Trigonal Zr2RhAuSn2 from first principles

Zr2RhAuSn2 was built from Zr2IrAuSn2 (R3m; itself made from HfNiSn by substitution) by replacing Ir by Rh.

Structure relaxed by PBEsol in our DFT code. Also run on that structure: G0W0@PBE (VASP) and r2SCAN (GPAW). Relaxed separately: the machine-learned potential MACE-MPA-0.

Computing times, on virtual CPUs of a shared Intel Xeon (Granite Rapids) server
Method | k-points | One run
PBEsol (our DFT code) | 7×7×7 | not given
r2SCAN (GPAW) | 7×7×7 | 22 min on 4 CPUs
HSE06@PBE (GPAW) | 4×4×4 | 13 min on 2 CPUs
G0W0@PBE (VASP) | 3×3×3 | not given
MACE-MPA-0 | n/a | under 1 s on 1 CPU
One run is the wall time to compute the 6-atom cell from scratch, at fixed geometry with those k-points, plus any analysis of its bands, orbitals and charges, which differs between methods.

The G0W0@PBE k-mesh misses a band edge, which was reached by a step of 0.21 eV along the PBEsol bands. In PBEsol, the conduction edge lies off the points of symmetry and was only roughly located, which at times puts the electron mass 10% or more off.

The crystal is trigonal (R3m). Its primitive cell in POSCAR format:
Zr2RhAuSn2
1.0
-2.2468 3.8916 0
4.4937 0 0
-2.2468 -1.2972 -7.3241
Zr Sn Rh Au
2 2 1 1
Direct
0.9956 0.9912 0.9868
0.5039 0.0077 0.5116
0.7539 0.5078 0.2617
0.2459 0.4918 0.7377
0.8767 0.7533 0.63
0.3741 0.7481 0.1222

Property | Method and value
Band gap (eV) | PBEsol gives 0.93, G0W0@PBE gives 1.20, r2SCAN gives 1.04
Formation energy (eV/atom) | PBEsol gives −0.779, MACE-MPA-0 gives −0.675
Volume per atom (Å³) | PBEsol gives 21.35, MACE-MPA-0 gives 22.26
Bulk modulus (GPa) | PBEsol gives 133, MACE-MPA-0 gives 117
Harmonic-mean electron mass (m_e) | PBEsol gives 0.970
Harmonic-mean hole mass (m_e) | PBEsol gives 0.57
Shear modulus (GPa) | PBEsol gives 61, MACE-MPA-0 gives 48
Debye temperature from elasticity (K) | PBEsol gives 306, MACE-MPA-0 gives 276

In PBEsol the gap is indirect; the valence edge is mainly Zr d; the conduction edge is mainly Zr d and Rh d.

At 0 K, MACE-MPA-0 finds no imaginary vibration in a supercell of 48 atoms.